Computed properties of TiMo6 (R-3m)

TiMo6 was derived from VMo6 (R-3m) by replacing V by Ti.

We optimised the atoms and lattice with plane-wave r2SCAN, keeping the symmetry. For comparison we relaxed it with the hybrid HSE06 and PBEsol.

Computing times, on virtual CPUs of a shared AMD EPYC server
Method | k-points | One run
r2SCAN | 10×10×10 | 68 s on 1 CPU
PBEsol | 10×10×10 | 37 s on 1 CPU
r2SCAN+D3(BJ) | 10×10×10 | 46 s on 1 CPU
HSE06 | 8×8×8 | 56 s on 8 CPUs
One run is the wall time to compute the 7-atom cell from scratch, at fixed geometry with those k-points, plus any analysis of its bands, orbitals and charges, which differs between methods.

The resistivity is only the part that phonons cause in a perfect, ordered crystal, by the Boltzmann equation with harmonic phonons and no thermal expansion. In tests, half of 74 compounds measured 1.1 to 2 times r2SCAN's value, or 1.2 to 2.1 times PBEsol's, in part from their defects. A quarter measured more, carbides often several times as much, and a few about a third less than was computed. The mean over directions is the inverse of the mean conductivity, and is near a polycrystal's value. HSE06 tends to make a metal's bands too wide and its moments too large, so a GGA is often nearer to measurement.

Property | r2SCAN | HSE06 | PBEsol
Formation energy (eV/atom) | −0.107 | −0.095 | −0.112
Volume per atom (Å³) | 15.61 | 15.39 | 15.28
Resistivity from phonons at 300 K (mean over directions), in μΩ cm | 6.84 | n/a | 6.45
Bulk modulus (GPa) | n/a | n/a | 255

It has no band gap in r2SCAN, and the states at the Fermi level are mainly Mo d. It has none in HSE06 either.

At 0 K, r2SCAN finds no imaginary vibration in a supercell of 448 atoms.

The crystal is trigonal (R-3m). Its primitive cell in POSCAR format:
TiMo6
1.0
-4.4484 0 0
2.2242 -3.8524 0
2.2242 1.2841 6.3758
Ti Mo
1 6
Direct
0 0 0
0.2891 0.1445 0.4336
0.7109 0.8555 0.5664
0.5688 0.2844 0.8531
0.4312 0.7156 0.1469
0.8537 0.4269 0.2806
0.1463 0.5731 0.7194